Relaxed structures: InAlSb2

In InAlSb2, one Sb atom in 16 was replaced by Ge, Sn or Te. All runs used one cell of 32 atoms, in which the atoms and the lattice relaxed.

Ge substituting for Sb in InAlSb2 (P-4m2), 1 in 16, relaxed in PBEsol (VASP):
{"group": "Fmm2", "cell": {"a": 17.741, "b": 17.766, "c": 12.732}, "sites": [["Al", "8d", 0.1179, 0, 0.1314], ["Al", "8d", 0.1261, 0, 0.6246], ["Al", "16e", 0.1242, 0.2498, 0.625], ["Ge", "4a", 0, 0, 0.237], ["In", "8c", 0, 0.1144, 0.3663], ["In", "8c", 0, 0.126, 0.8762], ["In", "16e", 0.2495, 0.1246, 0.3756], ["Sb", "4a", 0, 0, 0.7423], ["Sb", "8b", 0.25, 0.25, 0.2419], ["Sb", "8c", 0, 0.2477, 0.244], ["Sb", "8d", 0.2479, 0, 0.2416], ["Sb", "16e", 0.1226, 0.1248, 0.5067], ["Sb", "16e", 0.1252, 0.124, 0.0099]]}

Sn substituting for Sb in InAlSb2 (P-4m2), 1 in 16, relaxed in PBEsol (VASP):
{"group": "Fmm2", "cell": {"a": 17.831, "b": 17.888, "c": 12.751}, "sites": [["Al", "8c", 0, 0.125, 0.6243], ["Al", "8c", 0, 0.1254, 0.1249], ["Al", "16e", 0.2497, 0.1245, 0.1242], ["In", "8d", 0.1198, 0, 0.8765], ["In", "8d", 0.1253, 0, 0.3736], ["In", "16e", 0.1254, 0.2488, 0.8751], ["Sb", "4a", 0, 0, 0.5078], ["Sb", "8b", 0.25, 0.25, 0.0088], ["Sb", "8c", 0, 0.2498, 0.5077], ["Sb", "8d", 0.2487, 0, 0.0063], ["Sb", "16e", 0.1252, 0.1261, 0.2427], ["Sb", "16e", 0.1253, 0.124, 0.7413], ["Sn", "4a", 0, 0, 0.0145]]}

Te substituting for Sb in InAlSb2 (P-4m2), 1 in 16, relaxed in PBEsol (VASP):
{"group": "Fmm2", "cell": {"a": 17.923, "b": 17.95, "c": 12.799}, "sites": [["Al", "8c", 0, 0.1251, 0.624], ["Al", "8c", 0, 0.1276, 0.1289], ["Al", "16e", 0.25, 0.1258, 0.125], ["In", "8d", 0.1253, 0, 0.3761], ["In", "8d", 0.1304, 0, 0.8697], ["In", "16e", 0.125, 0.2494, 0.3751], ["Sb", "4a", 0, 0, 0.5086], ["Sb", "8b", 0.25, 0.25, 0.0082], ["Sb", "8c", 0, 0.2496, 0.0082], ["Sb", "8d", 0.2499, 0, 0.5114], ["Sb", "16e", 0.1245, 0.1266, 0.7405], ["Sb", "16e", 0.1255, 0.1242, 0.2418], ["Te", "4a", 0, 0, 0.0092]]}
